Relaxed structures: HfH2Se2

One point defect at a time was put into HfH2Se2: H vacancy; Se vacancy; Hf vacancy. The perfect cell has 35 atoms. Its lattice was held, and the atoms relaxed.

HfH2Se2 (P-1), relaxed in r2SCAN:
{"group": "P-1", "cell": {"a": 3.776, "b": 3.776, "c": 9.524, "alpha": 88.76, "beta": 88.76, "gamma": 60.02}, "sites": [["H", "2i", 0.0398, 0.0392, 0.4713], ["Hf", "1a", 0, 0, 0], ["Se", "2i", 0.3275, 0.3276, 0.1629]]}

HfH2Se2 (started in P-1), relaxed in PBEsol (doubtful: it relaxed to a cell whose proportions differ from the given one's by over 8%):
{"group": "C2/m", "cell": {"a": 6.434, "b": 3.716, "c": 9.356, "beta": 94.18}, "sites": [["H", "4i", 0.0409, 0, 0.5315], ["Hf", "2a", 0, 0, 0], ["Se", "4i", 0.1842, 0.5, 0.1682]]}

A neutral H vacancy in HfH2Se2 (P-1), 35-atom cell, relaxed in r2SCAN:
34
Lattice="9.809 1.8884 0.0224 6.5393 -7.5534 0.0149 -3.0108 1.8884 -9.5279" pbc="T T T"
Hf 10.049 -1.815 -9.457
Hf 3.534 1.803 -9.475
Hf 6.867 -3.759 -9.428
Hf 3.568 -1.924 -9.438
Hf 0.312 -0.02 -9.417
Hf 6.803 0.004 -9.438
Se 4.649 -3.811 -7.893
Se 1.37 -1.894 -7.87
Se 7.894 -1.864 -7.866
Se 4.637 -0.018 -7.876
Se 1.389 1.888 -7.879
Se 7.892 1.917 -7.895
Se 10.945 -3.776 -7.687
H 12.431 -3.541 -7.541
H 3.201 -1.873 -4.965
H 6.449 0.043 -4.968
H 6.466 -3.788 -4.922
H 9.585 -1.712 -4.888
H -0.113 -0.013 -4.932
H 3.107 1.74 -4.922
H 7.01 -3.837 -4.417
H 3.706 -1.943 -4.424
H 10.095 -1.796 -4.354
H 0.448 -0.024 -4.445
H 6.909 0.068 -4.385
H 3.598 1.744 -4.364
Se 8.746 -3.792 -1.47
Se 5.475 -1.926 -1.485
Se 12.006 -1.875 -1.473
Se 2.266 -0.017 -1.527
Se 8.736 0.006 -1.469
Se 5.455 -5.702 -1.439
Se 12.045 -5.679 -1.438
Hf 0.164 -0.02 -0.057

A neutral H vacancy in HfH2Se2 (P-1), 35-atom cell, relaxed in PBEsol (doubtful: it relaxed to a cell whose proportions differ from the given one's by over 8%):
34
Lattice="9.648 1.8581 -0.2091 6.432 -7.4322 -0.1394 -2.737 1.8581 -9.2741" pbc="T T T"
Hf 10.101 -1.805 -9.52
Hf 6.966 -3.726 -9.409
Hf 6.912 -0.018 -9.414
Hf 3.71 1.773 -9.388
Hf 3.722 -1.899 -9.343
Hf 0.519 -0.025 -9.24
Se 8.022 -1.853 -7.855
Se 8.016 1.869 -7.873
Se 4.824 -3.752 -7.787
Se 11.078 -3.72 -7.791
Se 4.816 -0.028 -7.79
H 12.579 -3.281 -7.703
Se 1.6 -1.88 -7.707
Se 1.639 1.851 -7.711
H 9.549 -1.715 -5.062
H 6.45 0.117 -5.051
H 6.477 -3.796 -5.034
H 3.302 -1.862 -4.997
H 0 -0.005 -4.892
H 3.168 1.723 -4.911
H 10.018 -1.744 -4.463
H 6.939 -3.81 -4.43
H 3.766 -1.911 -4.396
H 6.893 0.135 -4.432
H 0.464 0.007 -4.288
H 3.684 1.719 -4.35
Se 11.763 -1.85 -1.773
Se 11.799 -5.602 -1.749
Se 8.556 -3.749 -1.692
Se 8.558 -0.019 -1.71
Se 5.324 -5.619 -1.595
Se 5.338 -1.901 -1.63
Se 2.171 -0.033 -1.579
Hf 0.107 -0.043 -0.033

A neutral Se vacancy in HfH2Se2 (P-1), 35-atom cell, spin-polarized, relaxed in r2SCAN:
34
Lattice="9.809 1.8884 0.0224 6.5393 -7.5534 0.0149 -3.0108 1.8884 -9.5279" pbc="T T T"
Hf 9.736 -1.882 -9.312
Hf 3.695 -1.58 -9.329
Hf 6.966 3.494 -9.323
Se 4.513 -3.765 -8.05
Se 1.399 -1.965 -8.05
Se 11.207 -3.681 -8.021
Se 1.349 1.905 -7.982
Se 4.682 0.162 -7.852
Se 7.721 -1.896 -7.849
Se 7.975 1.772 -7.833
H 9.683 -5.583 -5.057
H 0.123 -0.02 -5.121
H 6.234 -3.851 -4.974
H 12.809 -3.678 -4.969
H 3.164 -2.002 -5.037
H 9.774 -1.901 -5.048
H 6.39 0.129 -4.899
H 13.453 -3.908 -4.676
H 6.852 -3.889 -4.562
H 10.103 -5.486 -4.451
H 3.641 -1.848 -4.488
H 0.551 -0.202 -4.541
H 6.948 -0.098 -4.462
H 10.17 -1.87 -4.419
Se 5.521 -1.897 -1.551
Se 2.141 -0.045 -1.564
Se 8.777 0.077 -1.551
Se 11.983 -5.583 -1.535
Se 8.646 -3.757 -1.545
Se 12.043 -1.962 -1.538
Hf 9.708 -5.73 -0.02
Hf 3.367 -1.924 -0.027
Hf 9.821 -1.868 -0.049
Hf 6.538 0.125 -0.027

A neutral Se vacancy in HfH2Se2 (P-1), 35-atom cell, spin-polarized, relaxed in PBEsol (doubtful: it relaxed to a cell whose proportions differ from the given one's by over 8%):
34
Lattice="9.648 1.8581 -0.2091 6.432 -7.4322 -0.1394 -2.737 1.8581 -9.2741" pbc="T T T"
Hf 9.797 -1.852 -9.371
Hf 7.063 3.443 -9.315
Hf 3.841 -1.563 -9.243
Se 11.27 -3.626 -8.074
Se 4.687 -3.703 -7.943
Se 1.614 -1.931 -7.865
Se 7.844 -1.863 -7.837
Se 4.859 0.156 -7.775
Se 8.092 1.733 -7.841
Se 1.572 1.871 -7.814
H 9.601 -5.531 -5.211
H 12.893 -3.663 -5.25
H 9.726 -1.896 -5.182
H 6.226 -3.79 -5.09
H 6.497 0.082 -5.063
H 3.234 -1.907 -5.041
H 0.12 0.012 -4.992
H 13.558 -3.846 -4.93
H 10.029 -5.508 -4.581
H 6.772 -3.774 -4.558
H 10.15 -1.88 -4.549
H 6.984 0.005 -4.483
H 3.696 -1.874 -4.437
H 0.568 -0.052 -4.379
Se 11.727 -5.496 -1.842
Se 8.438 -3.7 -1.776
Se 11.792 -1.935 -1.849
Se 8.584 0.079 -1.78
Se 5.381 -1.861 -1.705
Se 2.054 -0.046 -1.636
Hf 9.53 -5.634 -0.25
Hf 9.64 -1.851 -0.292
Hf 6.415 0.131 -0.18
Hf 3.305 -1.901 -0.11
